Relaxed structures: ScGaAl2N4

Biaxial strain was applied to ScGaAl2N4 in the (010) plane. Positive strain is tensile. Indices refer to the conventional cell of the ordered crystal (Cm). On the hexagonal axes of the simpler crystal in which Sc and Ga aren't told apart, (010) is of the type {11-20}. The atoms and the rest of the lattice relaxed, so that the only stress is the imposed one.

ScGaAl2N4 (Cm), relaxed in PBEsol (CP2K):
{"group": "Cm", "cell": {"a": 11.775, "b": 3.233, "c": 5.602, "beta": 118.41}, "sites": [["Al", "2a", 0.2472, 0.5, 0.4184], ["Al", "2a", 0.252, 0, 0.9153], ["Ga", "2a", 0.4989, 0.5, 0.3341], ["N", "2a", 0.0629, 0.5, 0.242], ["N", "2a", 0.0698, 0, 0.7238], ["N", "2a", 0.3018, 0, 0.6331], ["N", "2a", 0.3041, 0.5, 0.1398], ["Sc", "2a", 0.0033, 0.5, 0.8335]]}

ScGaAl2N4 (Cm), +0.8% biaxial strain in the (010) plane, relaxed in PBE (VASP):
{"group": "Cm", "cell": {"a": 11.952, "b": 3.227, "c": 5.664, "beta": 118.26}, "sites": [["Al", "2a", 0.2487, 0.5, 0.4118], ["Al", "2a", 0.2536, 0, 0.9244], ["Ga", "2a", 0.0007, 0, 0.3364], ["N", "2a", 0.1953, 0, 0.5316], ["N", "2a", 0.199, 0.5, 0.0312], ["N", "2a", 0.4289, 0.5, 0.5822], ["N", "2a", 0.4358, 0, 0.1136], ["Sc", "2a", 0.498, 0, 0.8287]]}

ScGaAl2N4 (Cm), +0.8% biaxial strain in the (010) plane, relaxed in PBEsol (CP2K):
{"group": "Cm", "cell": {"a": 11.869, "b": 3.215, "c": 5.647, "beta": 118.41}, "sites": [["Al", "2a", 0.2469, 0.5, 0.4177], ["Al", "2a", 0.2517, 0, 0.9147], ["Ga", "2a", 0.4989, 0.5, 0.3346], ["N", "2a", 0.0633, 0.5, 0.2409], ["N", "2a", 0.07, 0, 0.7231], ["N", "2a", 0.3019, 0, 0.6343], ["N", "2a", 0.3046, 0.5, 0.1411], ["Sc", "2a", 0.0026, 0.5, 0.8335]]}

ScGaAl2N4 (Cm), +1.6% biaxial strain in the (010) plane, relaxed in PBE (VASP):
{"group": "Cm", "cell": {"a": 12.047, "b": 3.211, "c": 5.709, "beta": 118.26}, "sites": [["Al", "2a", 0.2462, 0.5, 0.0755], ["Al", "2a", 0.251, 0, 0.5881], ["Ga", "2a", 0.4995, 0.5, 0.6634], ["N", "2a", 0.0645, 0.5, 0.8881], ["N", "2a", 0.0712, 0, 0.4187], ["N", "2a", 0.3011, 0, 0.9679], ["N", "2a", 0.305, 0.5, 0.468], ["Sc", "2a", 0.0015, 0.5, 0.1703]]}

ScGaAl2N4 (Cm), +1.6% biaxial strain in the (010) plane, relaxed in PBEsol (CP2K):
{"group": "Cm", "cell": {"a": 11.963, "b": 3.198, "c": 5.692, "beta": 118.41}, "sites": [["Al", "2a", 0.2467, 0.5, 0.4173], ["Al", "2a", 0.2513, 0, 0.9143], ["Ga", "2a", 0.4991, 0.5, 0.3348], ["N", "2a", 0.0637, 0.5, 0.2397], ["N", "2a", 0.0701, 0, 0.7224], ["N", "2a", 0.302, 0, 0.6356], ["N", "2a", 0.305, 0.5, 0.1424], ["Sc", "2a", 0.002, 0.5, 0.8333]]}

ScGaAl2N4 (Cm), +2.4% biaxial strain in the (010) plane, relaxed in PBE (VASP):
{"group": "Cm", "cell": {"a": 12.141, "b": 3.197, "c": 5.754, "beta": 118.26}, "sites": [["Al", "2a", 0.2459, 0.5, 0.0753], ["Al", "2a", 0.2507, 0, 0.5879], ["Ga", "2a", 0.4996, 0.5, 0.6633], ["N", "2a", 0.0649, 0.5, 0.8898], ["N", "2a", 0.0713, 0, 0.4194], ["N", "2a", 0.3012, 0, 0.9672], ["N", "2a", 0.3052, 0.5, 0.4677], ["Sc", "2a", 0.001, 0.5, 0.1694]]}

ScGaAl2N4 (Cm), +2.4% biaxial strain in the (010) plane, relaxed in PBEsol (CP2K):
{"group": "Cm", "cell": {"a": 12.058, "b": 3.183, "c": 5.737, "beta": 118.41}, "sites": [["Al", "2a", 0.2464, 0.5, 0.4169], ["Al", "2a", 0.251, 0, 0.9139], ["Ga", "2a", 0.4992, 0.5, 0.3352], ["N", "2a", 0.0641, 0.5, 0.2388], ["N", "2a", 0.0703, 0, 0.7218], ["N", "2a", 0.3022, 0, 0.6367], ["N", "2a", 0.3054, 0.5, 0.1434], ["Sc", "2a", 0.0016, 0.5, 0.8333]]}

ScGaAl2N4 (Cm), +2.4% biaxial strain in the (010) plane, other dimensions held, relaxed in PBE (VASP):
{"group": "Cm", "cell": {"a": 12.141, "b": 3.244, "c": 5.754, "beta": 118.26}, "sites": [["Al", "2a", 0.2461, 0.5, 0.0751], ["Al", "2a", 0.2508, 0, 0.5878], ["Ga", "2a", 0.4999, 0.5, 0.6639], ["N", "2a", 0.0646, 0.5, 0.8883], ["N", "2a", 0.0709, 0, 0.4177], ["N", "2a", 0.3012, 0, 0.9681], ["N", "2a", 0.3049, 0.5, 0.4684], ["Sc", "2a", 0.0016, 0.5, 0.1706]]}

ScGaAl2N4 (Cm), +2.4% biaxial strain in the (010) plane, other dimensions held, relaxed in PBEsol (CP2K):
{"group": "Cm", "cell": {"a": 12.058, "b": 3.233, "c": 5.737, "beta": 118.41}, "sites": [["Al", "2a", 0.2466, 0.5, 0.4176], ["Al", "2a", 0.2511, 0, 0.9141], ["Ga", "2a", 0.4995, 0.5, 0.3351], ["N", "2a", 0.0637, 0.5, 0.2397], ["N", "2a", 0.0698, 0, 0.7227], ["N", "2a", 0.3021, 0, 0.6356], ["N", "2a", 0.305, 0.5, 0.1419], ["Sc", "2a", 0.0022, 0.5, 0.8332]]}
